Cubic BaAlF6 from first principles

This crystal was derived from CaAlF6 (Fm-3m) by replacing Ca by Ba.

Method
Our DFT code relaxed the cell in r2SCAN, with our DFT code's soft PAW datasets, plane waves to 500 eV, Gaussian smearing of 0.1 eV. That geometry also served for RPA@r2SCAN (VASP). A copy was also relaxed with PBEsol (our DFT code).

Computing times, on virtual CPUs of a shared AMD EPYC server
Method | k-points | One run
r2SCAN (our DFT code) | 7×7×7 | 24 s on 1 CPU
r2SCAN (VASP) | 7×7×7 | not given
PBEsol (our DFT code) | 7×7×7 | 13 s on 1 CPU
TPSS (VASP) | 7×7×7 | not given
mBEEF (VASP) | 7×7×7 | not given
HSE06 (our DFT code) | 6×6×6 | 34 s on 4 CPUs
HSEsol (our DFT code) | 6×6×6 | 29 s on 4 CPUs
RPA@r2SCAN (VASP) | n/a | not given
One run is the wall time to compute the 8-atom cell from scratch, at fixed geometry with those k-points, plus any analysis of its bands, orbitals and charges, which differs between methods. The RPA's time for a cell covers about twenty starts of its program, on the primitive cell and several k-meshes, which count as one run.

The RPA's numerical error is about 5 meV per atom in a crystal with a clear gap and 15 in one without, or at times three times that, so it doesn't resolve smaller differences. The density of states is a broadened average over interpolated bands, and can be 20% or more from the value at the Fermi level itself.

Structure
The crystal is cubic (Fm-3m). Its primitive cell in POSCAR format:
BaAlF6
1.0
5.0701 1.7925 3.1048
5.0701 -3.5851 0
5.0701 1.7925 -3.1048
F Al Ba
6 1 1
Direct
0.7043 0.2957 0.2957
0.2957 0.7043 0.7043
0.2957 0.7043 0.2957
0.7043 0.2957 0.7043
0.2957 0.2957 0.7043
0.7043 0.7043 0.2957
0.5 0.5 0.5
0 0 0

Stability
At 0 K, r2SCAN finds a vibration that is very soft or unstable, though PBEsol finds no imaginary vibration at the zone centre.

Properties
Property | Method and value
Formation energy (eV/atom) | r2SCAN gives −3.361, PBEsol gives −3.153, RPA@r2SCAN gives −3.302
Volume per atom (Å³) | r2SCAN gives 21.16, PBEsol gives 20.88
Bulk modulus (GPa) | PBEsol gives 43
Density of states at E_F (states/eV per atom) | r2SCAN gives 1.86, PBEsol gives 1.82
Shear modulus (GPa) | PBEsol gives 13
Highest phonon at Γ (cm⁻¹) | r2SCAN gives 585, PBEsol gives 568

It has no band gap in r2SCAN, and the states at the Fermi level are mainly F p. It has none in HSE06 or HSEsol either.